Relaxed structures: BaPd6Sb4

One point defect at a time was put into BaPd6Sb4: Sb-on-Pd antisite (11-fold site); Sb-on-Pd antisite (6-fold site); Sb vacancy (6-fold site). The perfect cell has 33 atoms. Its lattice was held, and the atoms relaxed.

BaPd6Sb4 (P-6m2), relaxed in r2SCAN+D3(BJ)-ATM:
{"group": "P-6m2", "cell": {"a": 7.664, "c": 4.345}, "sites": [["Ba", "1a", 0, 0, 0], ["Pd", "3j", 0.5403, 0.0805, 0], ["Pd", "3k", 0.2073, 0.4146, 0.5], ["Sb", "1c", "1/3", "2/3", 0], ["Sb", "3k", 0.3865, 0.1932, 0.5]]}

A neutral Sb vacancy (6-fold site) in BaPd6Sb4 (P-6m2), 33-atom cell, relaxed in r2SCAN:
32
Lattice="-3.8476 6.6643 4.3646 -3.8476 -6.6643 4.3646 7.6953 0 4.3646" pbc="T T T"
Pd -1.382 -3.719 4.329
Sb 0.032 4.248 4.334
Sb -3.663 -2.152 4.395
Sb 3.683 -2.127 4.365
Ba 0.037 -0.021 4.365
Pd -2.479 3.076 4.446
Pd 3.766 0.571 4.548
Pd -1.524 5.229 6.343
Pd -3.586 -3.975 6.436
Pd 5.263 -1.097 6.438
Sb -1.334 -5.465 6.547
Sb 0.219 -2.776 6.547
Pd -5.238 -1.419 6.547
Sb -2.363 1.086 6.522
Sb -5.42 1.302 6.488
Sb -4.001 4.212 6.479
Pd 1.365 5.021 6.54
Pd 4.03 -3.693 6.554
Sb 2.047 1.359 6.615
Sb 5.573 1.504 6.572
Sb 3.858 4.043 6.606
Pd -2.198 -1.571 6.658
Pd -0.266 2.655 6.655
Pd 2.405 -1.295 6.75
Pd -2.459 3.117 8.546
Ba 3.681 -6.486 8.571
Pd 3.791 0.609 8.647
Pd -3.914 0.301 8.669
Pd 2.231 3.155 8.729
Pd -1.318 -3.608 8.765
Pd 1.63 -3.425 8.79
Ba -0.238 0.056 8.888

A neutral Sb vacancy (6-fold site) in BaPd6Sb4 (P-6m2), 33-atom cell, relaxed in PBEsol:
32
Lattice="-3.809 6.5974 4.3206 -3.809 -6.5974 4.3206 7.6181 0 4.3206" pbc="T T T"
Pd -1.369 -3.689 4.318
Sb 3.609 -2.084 4.321
Ba 0.05 -0.029 4.321
Sb 0.036 4.181 4.29
Sb -3.602 -2.122 4.351
Pd -2.472 3.05 4.391
Pd 3.794 0.594 4.49
Pd -1.537 5.145 6.266
Pd -3.541 -3.95 6.366
Pd 5.206 -1.119 6.362
Sb -2.321 1.083 6.438
Sb -5.413 1.294 6.435
Sb -3.973 4.133 6.435
Sb -1.3 -5.444 6.484
Pd 3.893 -3.677 6.481
Sb 0.255 -2.749 6.478
Pd -5.183 -1.406 6.481
Sb 2.052 1.374 6.527
Sb 5.52 1.469 6.524
Sb 3.791 4.041 6.527
Pd 1.322 5.065 6.481
Pd -2.158 -1.556 6.596
Pd -0.237 2.648 6.6
Pd 2.393 -1.241 6.696
Ba 3.651 -6.437 8.508
Pd -2.426 3.015 8.472
Pd -1.299 -3.567 8.644
Pd -3.855 0.288 8.571
Pd 3.741 0.616 8.571
Pd 2.166 3.148 8.641
Pd 1.632 -3.403 8.712
Ba -0.218 0.057 8.775

A neutral Sb vacancy (6-fold site) in BaPd6Sb4 (P-6m2), 33-atom cell, relaxed in r2SCAN+D3(BJ)-ATM:
32
Lattice="-3.8322 6.6375 4.3451 -3.8322 -6.6375 4.3451 7.6644 0 4.3451" pbc="T T T"
Pd -1.374 -3.7 4.319
Sb 3.658 -2.112 4.345
Ba 0.042 -0.024 4.345
Sb 0.037 4.23 4.316
Sb -3.645 -2.147 4.374
Pd -2.472 3.066 4.421
Pd 3.784 0.576 4.509
Pd -1.528 5.203 6.311
Pd -3.573 -3.964 6.411
Pd 5.24 -1.111 6.41
Sb -1.324 -5.451 6.516
Pd 3.959 -3.7 6.518
Sb 0.226 -2.766 6.519
Pd -5.22 -1.411 6.518
Sb -2.343 1.088 6.486
Sb -5.412 1.302 6.464
Sb 5.55 1.485 6.549
Sb -3.985 4.184 6.457
Pd 1.352 5.06 6.517
Pd -2.185 -1.561 6.624
Sb 2.049 1.359 6.579
Pd -0.25 2.655 6.625
Sb 3.83 4.036 6.571
Pd 2.394 -1.278 6.724
Ba 3.665 -6.465 8.535
Pd -2.439 3.072 8.526
Pd -3.879 0.304 8.634
Pd 3.774 0.608 8.614
Pd -1.315 -3.598 8.716
Pd 1.63 -3.43 8.746
Pd 2.206 3.151 8.69
Ba -0.233 0.059 8.845
